Crystal record: PtSnTa2Se8 (P3m1)

PtSnTa2Se8 was derived from PtSnV2Se8 (P3m1; itself made from SnSe2 by substitution) by replacing V by Ta.

Method
We optimised the atoms and lattice with plane-wave rev-vdW-DF2 in VASP, keeping the symmetry.

Computing times, on virtual CPUs of a shared server
Method | k-points | One run
rev-vdW-DF2 (VASP) | 10×10×2 | not given
r2SCAN (GPAW) | 10×10×2 | 18 min on 8 CPUs
HSE06 (VASP) | 6×6×1 | not given
One run is the wall time to compute the 12-atom cell from scratch, at fixed geometry with those k-points, plus any analysis of its bands, orbitals and charges, which differs between methods.

The density of states is a broadened average over interpolated bands, and can be 20% or more from the value at the Fermi level itself.

Structure
The crystal is trigonal (P3m1). Its primitive cell in extended XYZ format, in Å:
12
Lattice="-3.6446 0 0 1.8223 -3.1563 0 0 0 24.1098" pbc="T T T"
Ta 0 0 23.976
Ta 0 0 5.974
Se -1.822 -1.052 4.384
Se 0 -2.104 1.457
Se -1.822 -1.052 10.493
Se 0 -2.104 7.562
Se -1.822 -1.052 16.788
Se 0 -2.104 13.842
Se -1.822 -1.052 22.388
Se 0 -2.104 19.526
Sn 0 0 12.166
Pt 0 0 18.16

Properties
Method | Formation energy (eV/atom) | Volume per atom (Å³) | Density of states within 0.4 eV of E_F (states/eV per atom)
rev-vdW-DF2 | −0.528 | 23.11 | 0.34

It has no band gap in rev-vdW-DF2, and the states at the Fermi level are mainly Ta d.